Relaxed structures from a DFT study of As on O's site in Ga2O3 (C2/m)

They can include metastable forms and reference structures, such as a clean host or a free molecule. Learned potentials proposed many of the starting structures, and made any amorphous part.

A periodic cell (AsGa32O47, charge +2, net moment 1 μB), relaxed in HSE06:
80
Lattice="7.5168 1.5199 -5.6385 -6.1282 7.5993 -0.0024 4.7396 7.5993 5.6432" pbc="T T T"
O 3.445 6.044 -5.321
Ga 5.349 6.043 -4.682
Ga 5.376 3.052 -4.585
O 7.269 3.04 -4.268
O 1.149 7.588 -4.201
Ga 8.236 4.57 -3.976
Ga 2.168 6.093 -3.979
Ga 2.125 9.125 -3.943
O 4.895 7.575 -3.552
O 4.989 1.502 -3.471
O 4.972 4.553 -3.444
O 2.59 3.042 -2.223
O 2.812 6.179 -2.191
O 8.77 7.535 -2.228
O 2.521 12.17 -2.188
O 2.554 9.12 -2.149
Ga 4.718 7.055 -1.864
Ga 5.449 4.455 -1.669
Ga -0.698 6.054 -1.664
Ga -0.742 9.073 -1.697
Ga 5.14 10.817 -1.731
O 0.371 4.594 -1.405
O 6.267 6.079 -1.43
O 0.273 10.561 -1.371
O 6.367 12.165 -1.413
O 0.258 7.579 -1.335
Ga 8.673 9.084 -1.131
Ga 2.233 1.537 -1.029
Ga 2.239 4.567 -1.021
Ga 8.277 6.079 -1.025
Ga 2.13 10.668 -1.015
Ga 2.087 7.656 -0.944
As 6.32 9.002 -0.904
O 4.093 4.573 -0.365
O -2.031 6.08 -0.386
O -2.034 9.108 -0.364
O 3.995 7.623 -0.278
O 10.36 9.116 -0.35
O 3.959 10.71 -0.3
O 4.122 13.663 -0.342
O 2.039 3.075 0.337
O -4.103 7.599 0.334
O 8.247 10.68 0.349
O 2.005 6.109 0.365
O 8.273 7.501 0.396
O 1.95 9.129 0.413
O 1.968 12.192 0.354
O 5.992 9.122 0.95
Ga -2.24 7.612 1.012
Ga -2.222 10.681 1.027
Ga 3.934 12.189 1.048
Ga 3.908 6.11 1.105
Ga 3.786 9.163 1.079
Ga 4.002 15.15 1.07
O -0.289 4.551 1.349
O 5.825 6.114 1.379
O -0.342 10.654 1.376
O 5.892 12.183 1.409
O -0.376 7.588 1.541
Ga 0.664 6.067 1.671
Ga 6.941 7.53 1.661
Ga 0.6 9.132 1.693
Ga 6.946 10.717 1.654
Ga 0.653 12.168 1.666
O -2.675 9.161 2.137
O 3.569 4.593 2.208
O 3.642 7.662 2.237
O 3.663 10.655 2.212
O 3.594 13.659 2.221
O 1.2 9.131 3.42
O 1.161 12.145 3.422
O 1.159 15.227 3.422
Ga 4.187 7.63 3.988
Ga 4.1 10.675 3.989
Ga -2.085 12.203 3.982
O 5.114 9.169 4.202
O -1.051 13.679 4.273
Ga 0.79 10.636 4.581
Ga 0.838 13.666 4.583
O 2.754 10.641 5.258

A periodic cell (AsGa32O47, charge +1), relaxed in HSE06:
80
Lattice="7.5168 1.5199 -5.6385 -6.1282 7.5993 -0.0024 4.7396 7.5993 5.6432" pbc="T T T"
O 3.424 6.076 -5.305
Ga 5.357 3.063 -4.565
Ga 5.311 6.054 -4.618
O 7.251 3.045 -4.267
O 1.116 7.592 -4.25
Ga 8.227 4.571 -3.967
Ga 2.105 6.073 -3.989
Ga 2.096 9.118 -3.96
O 4.984 1.5 -3.457
O 4.868 7.552 -3.474
O 4.965 4.557 -3.423
O 2.562 3.022 -2.223
O 2.55 6.075 -2.205
O 8.805 7.532 -2.232
O 2.514 9.108 -2.178
O 2.562 12.146 -2.194
Ga 5.406 4.48 -1.657
Ga 5.217 7.363 -1.705
Ga -0.739 9.076 -1.679
Ga 5.213 10.873 -1.708
Ga -0.706 6.05 -1.638
O 0.302 4.556 -1.37
O 6.397 5.979 -1.393
O 0.258 10.578 -1.374
O 6.403 12.255 -1.435
O 0.243 7.579 -1.306
Ga 8.696 9.131 -1.2
Ga 2.223 1.533 -1.023
Ga 2.189 4.559 -1.046
Ga 8.321 6.058 -1.016
Ga 2.129 7.581 -1.042
Ga 2.13 10.642 -1.036
As 6.429 9.11 -0.935
O 4.064 4.553 -0.366
O -2.044 9.106 -0.352
O 10.345 9.129 -0.361
O -2.04 6.097 -0.346
O 3.965 7.54 -0.323
O 3.967 10.679 -0.326
O 4.119 13.655 -0.344
O 2.023 3.061 0.341
O -4.105 7.603 0.35
O 1.983 6.077 0.371
O 8.266 7.463 0.415
O 1.956 9.104 0.375
O 8.273 10.757 0.392
O 1.998 12.155 0.378
O 6.021 9.118 0.944
Ga 3.79 9.123 1.021
Ga -2.228 10.674 1.023
Ga 3.885 6.09 1.057
Ga -2.249 7.597 1.063
Ga 3.92 12.154 1.055
Ga 3.966 15.146 1.082
O -0.31 4.555 1.396
O 5.815 6.098 1.37
O -0.335 10.652 1.373
O 5.86 12.145 1.352
O -0.371 7.594 1.597
Ga 0.674 6.063 1.675
Ga 6.922 7.522 1.655
Ga 0.633 9.139 1.673
Ga 6.941 10.71 1.654
Ga 0.662 12.165 1.669
O 3.563 4.591 2.197
O 3.651 7.646 2.214
O -2.652 9.167 2.16
O 3.676 10.607 2.193
O 3.614 13.64 2.236
O 1.283 9.199 3.388
O 1.186 12.173 3.424
O 1.143 15.226 3.422
Ga 4.172 7.637 3.969
Ga 4.049 10.65 3.982
Ga -2.104 12.244 3.968
O 5.094 9.166 4.218
O -1.053 13.702 4.264
Ga 0.805 10.665 4.598
Ga 0.837 13.675 4.596
O 2.74 10.668 5.281

A periodic cell (AsGa32O47, charge -1), relaxed in HSE06:
80
Lattice="7.5168 1.5199 -5.6385 -6.1282 7.5993 -0.0024 4.7396 7.5993 5.6432" pbc="T T T"
O 3.417 6.126 -5.299
Ga 5.303 3.075 -4.577
Ga 5.307 6.069 -4.609
O 1.085 7.586 -4.29
O 7.209 3.031 -4.236
Ga 8.211 4.551 -3.983
Ga 2.066 6.048 -4.019
Ga 2.074 9.105 -3.996
O 4.97 1.505 -3.467
O 4.922 7.572 -3.466
O 5.018 4.587 -3.412
O 8.861 7.457 -2.308
O 2.574 3.038 -2.235
O 2.527 6.069 -2.243
O 2.527 9.098 -2.221
O 2.535 12.14 -2.207
Ga 5.435 4.501 -1.651
Ga 5.356 7.489 -1.685
Ga -0.729 9.083 -1.692
Ga 5.351 10.771 -1.703
Ga -0.687 6.05 -1.644
O 6.42 12.269 -1.453
O 0.307 4.543 -1.377
O 6.419 5.996 -1.389
O 0.273 7.585 -1.358
Ga 8.725 9.127 -1.439
O 0.274 10.578 -1.372
Ga 2.211 1.533 -1.083
Ga 2.205 4.542 -1.089
Ga 2.177 7.58 -1.071
Ga 2.175 10.624 -1.055
Ga 8.313 6.057 -1.006
As 6.574 9.137 -0.792
O 4.075 4.545 -0.382
O -2.018 6.098 -0.35
O -2.039 9.109 -0.373
O 10.275 9.129 -0.405
O 4.003 10.678 -0.357
O 4.112 13.651 -0.369
O 3.998 7.534 -0.345
O 2.024 3.049 0.343
O 1.997 6.056 0.318
O 2.013 9.104 0.337
O -4.097 7.603 0.354
O 1.994 12.129 0.366
O 8.238 7.334 0.498
O 8.251 10.909 0.478
Ga 3.88 6.088 1.035
Ga -2.226 10.66 1.009
Ga 3.906 12.143 1.036
Ga -2.226 7.603 1.063
Ga 3.877 9.12 1.069
Ga 3.911 15.147 1.068
O -0.321 10.667 1.349
O 5.819 12.13 1.345
O -0.302 4.548 1.361
O 5.781 6.094 1.388
O -0.297 7.606 1.444
Ga 0.686 6.05 1.618
Ga 6.805 7.613 1.632
Ga 0.676 9.166 1.613
Ga 6.803 10.592 1.604
Ga 0.671 12.191 1.67
O 5.68 9.093 1.797
O 3.564 4.573 2.17
O 3.481 7.591 2.235
O -2.61 9.162 2.155
O 3.544 10.653 2.205
O 3.649 13.629 2.234
O 1.345 9.272 3.32
O 1.173 12.19 3.43
O 1.174 15.198 3.434
Ga 4.15 7.645 3.945
Ga -2.116 12.233 3.943
Ga 4.033 10.646 3.961
O -1.073 13.708 4.246
O 5.028 9.161 4.389
Ga 0.798 10.67 4.615
Ga 0.835 13.693 4.59
O 2.729 10.697 5.276

A periodic cell (AsGa32O47, net moment 1 μB), relaxed in HSE06:
80
Lattice="7.5168 1.5199 -5.6385 -6.1282 7.5993 -0.0024 4.7396 7.5993 5.6432" pbc="T T T"
O 3.416 6.073 -5.306
Ga 5.335 3.062 -4.564
Ga 5.312 6.05 -4.625
O 1.108 7.591 -4.253
O 7.238 3.043 -4.249
Ga 8.227 4.565 -3.963
Ga 2.097 6.067 -3.988
Ga 2.092 9.116 -3.963
O 4.984 1.501 -3.452
O 4.843 7.535 -3.498
O 4.971 4.559 -3.419
O 2.582 3.043 -2.214
O 2.552 6.077 -2.205
O 8.855 7.502 -2.243
O 2.529 9.107 -2.183
O 2.56 12.143 -2.186
Ga 5.416 4.469 -1.654
Ga 5.222 7.355 -1.721
Ga -0.728 9.072 -1.675
Ga 5.216 10.884 -1.728
Ga -0.699 6.053 -1.64
O 0.299 4.554 -1.367
O 6.398 5.97 -1.39
O 0.272 10.571 -1.364
O 6.397 12.271 -1.433
O 0.265 7.577 -1.335
As 6.469 9.114 -1.161
Ga 8.719 9.126 -1.22
Ga 2.193 4.556 -1.051
Ga 2.224 1.535 -1.049
Ga 8.312 6.063 -1.004
Ga 2.151 7.586 -1.029
Ga 2.152 10.632 -1.02
O 4.077 4.547 -0.363
O -2.04 9.106 -0.362
O 10.346 9.13 -0.355
O -2.032 6.089 -0.35
O 3.983 7.524 -0.325
O 3.987 10.698 -0.331
O 4.114 13.663 -0.342
O 2.017 3.066 0.341
O 1.989 6.063 0.364
O 8.244 7.474 0.425
O -4.106 7.604 0.351
O 2.008 9.106 0.376
O 8.249 10.755 0.409
O 1.994 12.16 0.38
Ga -2.22 10.67 1.009
Ga 3.891 6.091 1.058
Ga -2.244 7.598 1.067
Ga 3.895 9.127 1.054
Ga 3.919 12.154 1.057
Ga 3.946 15.148 1.084
O -0.307 4.555 1.402
O 5.811 6.096 1.384
O 5.851 9.116 1.376
O -0.32 10.643 1.376
O 5.848 12.147 1.365
O -0.331 7.599 1.477
Ga 6.87 10.649 1.649
Ga 0.683 6.062 1.676
Ga 6.861 7.582 1.65
Ga 0.675 9.138 1.668
Ga 0.663 12.171 1.678
O -2.68 9.182 2.132
O 3.569 4.582 2.19
O 3.579 7.622 2.227
O 3.604 10.637 2.206
O 3.61 13.643 2.236
O 1.333 9.223 3.382
O 1.181 12.17 3.435
O 1.166 15.206 3.435
Ga 4.166 7.643 3.959
Ga 4.037 10.653 3.977
Ga -2.113 12.255 3.966
O 5.075 9.17 4.266
O -1.058 13.71 4.264
Ga 0.79 10.654 4.609
Ga 0.838 13.679 4.595
O 2.735 10.667 5.292

A periodic cell (AsGa32O47, charge +5), relaxed in DD-RSH-CAM:
80
Lattice="7.5168 1.5199 -5.6385 -6.1282 7.5993 -0.0024 4.7396 7.5993 5.6432" pbc="T T T"
O 3.486 5.969 -5.318
Ga 5.332 5.961 -4.706
Ga 5.356 2.898 -4.521
O 7.237 2.919 -4.296
O 1.201 7.516 -4.177
Ga 2.24 6.04 -3.942
Ga 2.159 9.056 -3.932
O 4.97 7.548 -3.582
O 5 4.457 -3.497
O 5.015 1.393 -3.414
O 8.419 4.628 -2.296
O 2.645 3.023 -2.152
O 8.443 7.526 -2.154
O 2.873 6.17 -2.148
O 2.53 9.098 -2.124
Ga 4.038 12.498 -2.09
Ga 4.647 7.104 -1.891
Ga -0.615 6.016 -1.764
Ga 5.326 4.385 -1.702
Ga -0.712 9.007 -1.647
As 5.605 10.371 -1.587
O 0.404 4.549 -1.438
O 6.065 6.03 -1.427
O 0.225 10.544 -1.354
O 0.301 7.523 -1.317
O 6.513 11.855 -1.281
Ga 2.231 1.51 -1.028
Ga 2.239 4.514 -0.966
Ga 7.846 6.149 -0.972
Ga 8.597 8.999 -0.991
Ga 2.068 10.562 -0.981
Ga 2.123 7.625 -0.887
O 4.156 10.867 -0.648
O 4.406 13.472 -0.551
O -1.998 6.013 -0.503
O 4.084 4.516 -0.276
O 4.019 7.631 -0.26
O 10.335 8.975 -0.307
O -2 9.064 -0.272
O 1.996 12.172 0.233
O 8.17 7.521 0.344
O 2.081 3.018 0.43
O 2.041 6.041 0.449
O -3.998 7.625 0.411
O 2.063 9.149 0.438
O 8.267 10.477 0.37
Ga -2.134 7.429 0.847
Ga -2.11 10.604 0.965
Ga 4.146 12.176 0.954
Ga 3.937 6.075 1.092
Ga 4.06 15.138 1.071
Ga 3.951 9.017 1.192
O -0.33 4.539 1.258
O 5.884 9.124 1.261
O 5.844 6.057 1.393
O -0.355 7.594 1.446
O -0.269 10.583 1.394
O 6 12.127 1.442
Ga 0.549 2.982 1.473
Ga 0.709 12.123 1.581
Ga 0.608 6.041 1.678
Ga 6.83 7.595 1.668
Ga 0.698 9.074 1.708
Ga 6.933 10.586 1.71
O 3.694 10.659 2.087
O 3.664 13.607 2.104
O 3.639 7.535 2.301
O -2.401 12.058 2.397
O -2.66 9.463 2.571
O 0.756 12.069 3.448
O 1.21 15.225 3.422
O 1.157 8.96 3.469
Ga 4.136 10.644 3.885
Ga -1.272 12.134 3.924
Ga 4.15 7.593 4.055
O 5.094 9.139 4.239
O -0.93 13.786 4.432
Ga 0.92 13.73 4.577
Ga 0.943 10.463 4.663
O 2.776 10.611 5.164

A periodic cell (AsGa32O47, charge +4, net moment 1 μB), relaxed in DD-RSH-CAM:
80
Lattice="7.5168 1.5199 -5.6385 -6.1282 7.5993 -0.0024 4.7396 7.5993 5.6432" pbc="T T T"
O 3.463 6.005 -5.293
Ga 5.393 3.005 -4.604
Ga 5.298 5.994 -4.631
O 7.269 2.985 -4.282
O 1.186 7.592 -4.216
Ga 8.212 4.517 -3.978
Ga 2.181 6.096 -3.953
Ga 2.161 9.111 -3.907
O 4.993 1.473 -3.536
O 4.966 4.473 -3.461
O 4.976 7.555 -3.498
O 8.642 7.477 -2.388
O 2.824 6.204 -2.173
O 2.472 12.151 -2.195
O 2.587 3.099 -2.143
O 2.584 9.111 -2.133
Ga 4.719 7.069 -1.805
Ga 5.412 4.426 -1.664
Ga -0.721 6.072 -1.711
Ga -0.744 9.067 -1.732
Ga 5.25 10.757 -1.665
Ga 5.406 13.701 -1.626
O 0.327 4.601 -1.412
O 6.237 6.057 -1.424
O 0.269 7.577 -1.402
O 0.275 10.547 -1.391
O 6.381 12.15 -1.357
Ga 8.198 6.058 -1.105
Ga 2.276 1.579 -0.959
Ga 2.224 4.589 -0.992
Ga 2.153 10.649 -1.037
Ga 2.092 7.661 -0.948
As 7.296 9.189 -0.566
O -2.023 6.047 -0.385
O -2.016 9.107 -0.367
O 10.387 9.101 -0.443
O 3.997 13.793 -0.374
O 4.074 4.589 -0.345
O 4.033 10.685 -0.325
O 4.018 7.618 -0.199
O 1.996 6.094 0.348
O 7.839 7.73 0.299
O 1.98 12.227 0.347
O 2.071 3.054 0.415
O -4.068 7.596 0.391
O 1.998 9.137 0.395
O 7.955 10.518 0.408
Ga -2.216 7.58 1.017
Ga 4.083 15.182 1.031
Ga 3.877 6.047 1.088
Ga 3.85 9.18 1.08
Ga -2.227 10.674 1.075
Ga 3.865 12.219 1.065
O -0.347 4.449 1.275
O 5.811 9.153 1.325
O -0.355 10.722 1.33
O -0.335 7.586 1.377
O 5.811 12.259 1.431
Ga 0.539 5.993 1.499
O 5.745 6.107 1.459
Ga 0.533 9.183 1.52
Ga 0.655 12.207 1.658
Ga 6.706 7.59 1.794
Ga 6.672 10.725 1.838
O 3.569 4.578 2.248
O -2.492 9.09 2.216
O 3.639 10.678 2.219
O 3.535 13.741 2.169
O 3.488 7.628 2.469
O 1.135 9.214 3.269
O 1.169 12.169 3.409
O 1.065 15.228 3.508
Ga 1.913 7.579 3.582
Ga 4.044 10.684 4.009
Ga 4.459 7.624 4.151
O 5.149 9.249 4.274
O -1.002 13.595 4.347
Ga 0.792 10.694 4.517
Ga 0.886 13.647 4.628
O 2.64 10.513 5.241

A periodic cell (AsGa32O47, charge +3), relaxed in DD-RSH-CAM:
80
Lattice="7.5168 1.5199 -5.6385 -6.1282 7.5993 -0.0024 4.7396 7.5993 5.6432" pbc="T T T"
O 3.453 6.031 -5.306
Ga 5.324 5.979 -4.627
Ga 5.337 2.996 -4.528
O 7.246 2.99 -4.252
O 1.104 7.537 -4.266
Ga 2.107 6.029 -4.018
Ga 2.073 9.054 -3.967
O 4.951 7.473 -3.527
O 5.024 1.473 -3.411
O 4.992 4.503 -3.431
O 2.666 12.157 -2.269
O 2.498 2.98 -2.222
O 2.497 6.024 -2.208
O 2.489 9.037 -2.183
O 8.466 7.667 -2.136
Ga 4.524 12.362 -1.785
Ga 5.433 4.541 -1.67
Ga -0.668 6.047 -1.661
Ga 5.202 7.539 -1.718
Ga -0.682 9.089 -1.644
As 5.71 9.886 -1.585
O 0.265 4.505 -1.382
O 0.3 10.627 -1.364
O 6.385 12.405 -1.422
O 6.342 6.089 -1.297
O 0.273 7.568 -1.309
Ga 2.159 4.499 -1.097
Ga 2.188 10.524 -1.069
Ga 2.179 1.505 -1.041
Ga 8.242 6.162 -0.976
Ga 2.146 7.517 -1.043
Ga 8.486 9.176 -0.996
O 4.289 10.677 -0.698
O 4.077 4.518 -0.365
O -2.007 6.055 -0.38
O 3.985 13.546 -0.394
O 3.971 7.459 -0.289
O -2.003 9.088 -0.305
O 10.247 9.051 -0.312
O 2.137 12.02 0.247
O 2.092 2.969 0.372
O 1.967 5.972 0.409
O -4.04 7.625 0.432
O 8.134 7.561 0.422
O 2.079 9.106 0.407
O 8.183 10.574 0.387
Ga -2.119 10.597 0.896
Ga 3.811 6.004 0.975
Ga -2.19 7.531 1.066
Ga 4.01 12.18 1.084
Ga 3.946 15.16 1.082
Ga 3.873 8.95 1.175
O 5.807 9.016 1.239
O 5.876 12.098 1.346
O -0.297 4.489 1.398
O -0.255 10.618 1.382
O 5.8 5.896 1.546
O -0.316 7.579 1.456
Ga 0.889 12.045 1.506
Ga 0.699 2.989 1.587
Ga 6.788 10.548 1.646
Ga 0.621 6.029 1.693
Ga 6.791 7.519 1.716
Ga 0.699 9.078 1.694
O 3.658 10.597 2.13
O 3.596 13.639 2.212
O 3.637 4.388 2.262
O 3.598 7.446 2.278
O -2.397 9.011 2.451
Ga -0.946 12.407 3.244
O 1 12.157 3.365
O 1.192 9.132 3.455
O 1.182 15.215 3.455
Ga 4.01 10.603 3.959
Ga 4.065 7.56 4.053
O 5.011 9.105 4.252
O -0.944 13.792 4.368
Ga 0.741 10.583 4.673
Ga 0.918 13.761 4.713
O 2.679 10.604 5.258

A periodic cell (AsGa32O47, charge +2, net moment 1 μB), relaxed in DD-RSH-CAM:
80
Lattice="7.5168 1.5199 -5.6385 -6.1282 7.5993 -0.0024 4.7396 7.5993 5.6432" pbc="T T T"
O 3.451 6.047 -5.315
Ga 5.35 6.041 -4.689
Ga 5.379 3.05 -4.588
O 7.269 3.038 -4.271
O 1.156 7.587 -4.219
Ga 8.225 4.568 -3.978
Ga 2.171 6.098 -3.976
Ga 2.115 9.125 -3.943
O 4.92 7.57 -3.556
O 5.029 1.497 -3.473
O 5.008 4.55 -3.45
O 2.557 3.043 -2.214
O 2.805 6.187 -2.189
O 8.729 7.531 -2.229
O 2.482 12.172 -2.188
O 2.514 9.124 -2.145
Ga 4.719 7.055 -1.868
Ga 5.445 4.457 -1.67
Ga -0.693 6.053 -1.659
Ga -0.735 9.072 -1.694
Ga 5.133 10.839 -1.728
O 0.371 4.595 -1.396
O 6.25 6.073 -1.424
O 0.262 10.564 -1.358
O 6.359 12.176 -1.404
O 0.261 7.576 -1.345
Ga 8.672 9.08 -1.143
Ga 2.229 1.535 -1.024
Ga 2.237 4.564 -1.008
Ga 8.274 6.076 -1.018
Ga 2.117 10.672 -1.015
Ga 2.086 7.655 -0.938
As 6.332 9.004 -0.874
O 4.083 4.565 -0.373
O -2.04 6.076 -0.399
O -2.044 9.107 -0.379
O 10.348 9.117 -0.368
O 4.118 13.659 -0.35
O 3.979 7.624 -0.289
O 3.943 10.713 -0.31
O 2.045 3.07 0.353
O 2.012 6.106 0.373
O 8.28 7.481 0.415
O -4.095 7.599 0.35
O 1.951 9.13 0.423
O 8.26 10.697 0.368
O 1.972 12.19 0.367
Ga -2.237 7.61 1.006
O 6.015 9.125 0.951
Ga -2.22 10.685 1.025
Ga 3.943 12.187 1.042
Ga 3.915 6.114 1.097
Ga 3.77 9.16 1.073
Ga 4.004 15.143 1.071
O -0.287 4.549 1.337
O 5.83 6.111 1.371
O -0.341 10.653 1.368
O 5.906 12.186 1.404
O -0.364 7.584 1.487
Ga 0.658 6.063 1.664
Ga 6.942 7.518 1.664
Ga 0.587 9.131 1.687
Ga 6.957 10.728 1.664
Ga 0.644 12.165 1.662
O -2.628 9.162 2.138
O 3.603 4.602 2.206
O 3.68 7.666 2.232
O 3.708 10.649 2.206
O 3.636 13.65 2.221
O 1.159 9.13 3.42
O 1.12 12.146 3.423
O 1.12 15.225 3.426
Ga 4.192 7.635 3.988
Ga 4.11 10.675 3.99
Ga -2.08 12.212 3.984
O 5.105 9.17 4.239
O -1.056 13.687 4.281
Ga 0.789 10.64 4.587
Ga 0.832 13.665 4.588
O 2.751 10.648 5.245

A periodic cell (AsGa32O47, charge +1), relaxed in DD-RSH-CAM:
80
Lattice="7.5168 1.5199 -5.6385 -6.1282 7.5993 -0.0024 4.7396 7.5993 5.6432" pbc="T T T"
O 3.43 6.081 -5.291
Ga 5.358 3.063 -4.571
Ga 5.317 6.053 -4.623
O 7.25 3.042 -4.271
O 1.117 7.591 -4.268
Ga 8.216 4.568 -3.969
Ga 2.093 6.074 -3.991
Ga 2.084 9.116 -3.961
O 5.019 1.498 -3.462
O 4.918 7.553 -3.473
O 5.006 4.555 -3.428
O 2.524 3.023 -2.215
O 2.513 6.072 -2.205
O 8.761 7.534 -2.235
O 2.478 9.105 -2.176
O 2.523 12.145 -2.191
Ga 5.411 4.478 -1.656
Ga 5.221 7.352 -1.701
Ga -0.732 9.076 -1.679
Ga 5.219 10.882 -1.703
Ga -0.701 6.048 -1.637
O 0.299 4.556 -1.359
O 6.392 5.974 -1.381
O 0.252 10.578 -1.363
O 6.399 12.26 -1.424
O 0.241 7.576 -1.317
Ga 8.706 9.133 -1.219
Ga 2.218 1.534 -1.016
Ga 2.185 4.559 -1.039
Ga 8.318 6.055 -1.008
Ga 2.123 7.575 -1.042
Ga 2.124 10.641 -1.037
As 6.43 9.118 -0.885
O 4.058 4.55 -0.378
O -2.047 6.094 -0.361
O -2.052 9.107 -0.368
O 10.339 9.132 -0.381
O 4.113 13.652 -0.359
O 3.955 7.539 -0.334
O 3.958 10.679 -0.336
O 2.029 3.059 0.357
O 1.992 6.075 0.379
O 8.271 7.442 0.437
O -4.097 7.602 0.369
O 1.957 9.105 0.383
O 8.28 10.778 0.411
O 2.004 12.151 0.39
Ga 3.893 6.093 1.049
Ga 3.771 9.125 1.021
O 6.043 9.118 0.958
Ga -2.226 10.678 1.02
Ga 3.925 12.151 1.047
Ga -2.243 7.597 1.055
Ga 3.966 15.139 1.081
O 5.864 12.144 1.343
O -0.304 4.552 1.382
O 5.822 6.097 1.362
O -0.334 10.656 1.363
O -0.356 7.592 1.541
Ga 0.667 6.059 1.665
Ga 6.923 7.514 1.664
Ga 0.618 9.141 1.664
Ga 6.943 10.718 1.659
Ga 0.656 12.165 1.667
O 3.596 4.6 2.193
O 3.687 7.651 2.207
O -2.601 9.168 2.16
O 3.71 10.605 2.191
O 3.653 13.633 2.232
O 1.24 9.2 3.384
O 1.145 12.176 3.429
O 1.106 15.226 3.432
Ga 4.179 7.64 3.968
Ga 4.06 10.651 3.984
Ga -2.096 12.247 3.967
O 5.086 9.166 4.251
O -1.059 13.706 4.272
Ga 0.803 10.671 4.606
Ga 0.829 13.675 4.606
O 2.734 10.676 5.265

A periodic cell (AsGa32O47, net moment 1 μB), relaxed in DD-RSH-CAM:
80
Lattice="7.5168 1.5199 -5.6385 -6.1282 7.5993 -0.0024 4.7396 7.5993 5.6432" pbc="T T T"
O 3.421 6.081 -5.292
Ga 5.324 3.058 -4.566
Ga 5.313 6.046 -4.633
O 7.233 3.036 -4.266
O 1.1 7.588 -4.276
Ga 8.213 4.557 -3.972
Ga 2.079 6.066 -3.998
Ga 2.074 9.109 -3.972
O 5.015 1.495 -3.459
O 4.914 7.532 -3.5
O 5.024 4.553 -3.42
O 8.808 7.502 -2.261
O 2.534 3.044 -2.218
O 2.512 6.071 -2.216
O 2.494 9.099 -2.19
O 2.514 12.139 -2.192
Ga 5.428 4.46 -1.651
Ga 5.236 7.346 -1.717
Ga -0.721 9.067 -1.677
Ga 5.232 10.887 -1.723
Ga -0.692 6.053 -1.638
O 0.298 4.558 -1.358
O 6.396 5.96 -1.379
O 0.272 10.561 -1.357
O 6.392 12.279 -1.424
O 0.267 7.576 -1.341
Ga 8.726 9.136 -1.295
Ga 2.226 1.539 -1.053
Ga 2.19 4.553 -1.053
As 6.488 9.116 -1.1
Ga 8.309 6.058 -0.996
Ga 2.155 7.577 -1.036
Ga 2.154 10.627 -1.029
O 4.066 4.528 -0.384
O -2.043 6.092 -0.374
O -2.053 9.102 -0.389
O 10.322 9.145 -0.395
O 4.099 13.668 -0.364
O 3.977 7.501 -0.346
O 3.979 10.71 -0.346
O 2.026 3.064 0.353
O 1.999 6.063 0.367
O -4.094 7.6 0.375
O 2.025 9.108 0.382
O 8.253 10.79 0.428
O 2.003 12.157 0.392
O 8.245 7.436 0.455
Ga -2.221 10.682 1.003
Ga 3.918 12.151 1.046
Ga 3.891 6.099 1.053
Ga -2.244 7.6 1.061
Ga 3.883 9.134 1.074
Ga 3.93 15.135 1.086
O 5.842 12.149 1.348
O -0.303 4.548 1.377
O 5.807 6.095 1.375
O -0.323 7.602 1.449
O 5.851 9.118 1.371
O -0.318 10.655 1.355
Ga 6.85 7.575 1.649
Ga 0.66 9.149 1.641
Ga 6.861 10.66 1.642
Ga 0.67 6.056 1.652
Ga 0.659 12.176 1.671
O -2.612 9.191 2.13
O 3.606 4.596 2.187
O 3.615 7.629 2.23
O 3.641 10.638 2.209
O 3.653 13.633 2.235
O 1.285 9.235 3.362
O 1.132 12.178 3.436
O 1.115 15.21 3.437
Ga 4.18 7.649 3.968
Ga 4.048 10.659 3.985
Ga -2.105 12.261 3.965
O 5.072 9.176 4.282
O -1.063 13.715 4.276
Ga 0.787 10.668 4.615
Ga 0.836 13.683 4.597
O 2.722 10.685 5.27

A periodic cell (AsGa32O47, charge -1), relaxed in DD-RSH-CAM:
80
Lattice="7.5168 1.5199 -5.6385 -6.1282 7.5993 -0.0024 4.7396 7.5993 5.6432" pbc="T T T"
O 3.422 6.131 -5.289
Ga 5.305 3.077 -4.576
Ga 5.313 6.067 -4.617
O 7.215 3.031 -4.255
O 1.089 7.585 -4.297
Ga 8.204 4.551 -3.98
Ga 2.061 6.049 -4.019
Ga 2.065 9.105 -3.992
O 5.007 1.502 -3.47
O 4.956 7.563 -3.474
O 5.061 4.585 -3.413
O 8.835 7.453 -2.308
O 2.537 3.041 -2.229
O 2.493 6.068 -2.239
O 2.488 9.098 -2.214
O 2.498 12.136 -2.201
Ga 5.349 7.472 -1.688
Ga -0.722 9.08 -1.689
Ga 5.345 10.786 -1.705
Ga 5.44 4.496 -1.647
Ga -0.684 6.05 -1.641
Ga 8.724 9.127 -1.457
O 0.3 4.544 -1.366
O 6.412 5.99 -1.376
O 0.269 7.584 -1.354
O 0.271 10.575 -1.365
O 6.413 12.275 -1.442
Ga 2.207 1.534 -1.076
Ga 2.198 4.543 -1.082
Ga 2.172 7.578 -1.062
Ga 8.309 6.052 -0.994
Ga 2.172 10.624 -1.043
As 6.587 9.136 -0.8
O 4.069 4.543 -0.391
O -2.027 6.099 -0.362
O 3.991 7.525 -0.355
O -2.048 9.108 -0.387
O 10.264 9.132 -0.424
O 3.998 10.685 -0.366
O 4.106 13.65 -0.379
O 2.001 6.051 0.329
O 2.028 3.049 0.355
O -4.093 7.602 0.371
O 2.022 9.105 0.35
O 2 12.128 0.382
O 8.244 7.321 0.516
O 8.256 10.922 0.494
Ga 3.883 6.09 1.032
Ga -2.222 10.664 1.004
Ga 3.911 12.141 1.032
Ga -2.222 7.603 1.063
Ga 3.884 9.121 1.075
Ga 3.915 15.138 1.069
O -0.316 10.669 1.341
O 5.825 12.13 1.338
O -0.296 4.547 1.352
O 5.784 6.096 1.383
O -0.289 7.606 1.415
Ga 0.68 6.05 1.616
Ga 6.802 7.61 1.633
Ga 0.669 9.166 1.61
Ga 6.802 10.597 1.606
Ga 0.665 12.192 1.67
O 5.696 9.095 1.771
O -2.578 9.171 2.147
O 3.597 4.577 2.168
O 3.514 7.593 2.234
O 3.577 10.653 2.205
O 3.684 13.624 2.234
O 1.32 9.276 3.319
O 1.135 12.192 3.436
O 1.133 15.198 3.439
Ga 4.156 7.645 3.948
Ga -2.111 12.238 3.944
Ga 4.038 10.649 3.965
O -1.079 13.711 4.258
O 5.03 9.163 4.371
Ga 0.795 10.674 4.623
Ga 0.829 13.695 4.598
O 2.725 10.699 5.266
